Computed properties of CdCu2O3 (I-4m2)

This crystal was built from CdZn2O3 (I-4m2; itself made from ZnO by substitution) by replacing Zn by Cu.

How was it computed?
PBE: plane-wave DFT (VASP), gave the structure
MACE-MPA-0: machine-learned potential, relaxed for itself
LAK: meta-GGA DFT (VASP), at the PBE geometry

Computing times, on virtual CPUs of a shared server
Method | k-points | One run
PBE (VASP) | 10×10×10 | 3.2 min on 2 CPUs
LAK (VASP) | 10×10×10 | 9.5 min on 8 CPUs
MACE-MPA-0 | n/a | under 1 s on 1 CPU
One run is the wall time to compute the 6-atom cell from scratch, at fixed geometry with those k-points, plus any analysis of its bands, orbitals and charges, which differs between methods.

The cell's proportions changed by 38% as it relaxed. Bulk CdCu2O3 was computed with parallel spins. At its relaxed geometry under PBE, the lower of two antiparallel starts ends within 15 meV per magnetic atom, so the true order is left open.

Where are the atoms?
The crystal is tetragonal (I-4m2). Its primitive cell in POSCAR format:
CdCu2O3
1.0
0 -3.6563 0
-3.6563 0 0
1.8281 -1.8281 -5.727
O Cu Cd
3 2 1
Direct
0.3872 0.1128 0.2256
0.75 0.75 0.5
0.1128 0.3872 0.7744
0.3149 0.6851 0.3702
0.6851 0.3149 0.6298
0 0 0

What is known of its stability?
At 0 K, MACE-MPA-0 finds no imaginary vibration in a supercell of 48 atoms.

What does the calculation predict?
Property | Method and value
Band gap (eV) | PBE gives 0.00, LAK gives 0.19
Formation energy (eV/atom) | PBE gives −0.586
Spin moment per atom (μB) | PBE gives 0.33, LAK gives 0.33
Volume per atom (Å³) | PBE gives 12.76, MACE-MPA-0 gives 13.02
Bulk modulus (GPa) | MACE-MPA-0 gives 92

It has no band gap in PBE, and the states at the Fermi level are mainly Cu d and O p.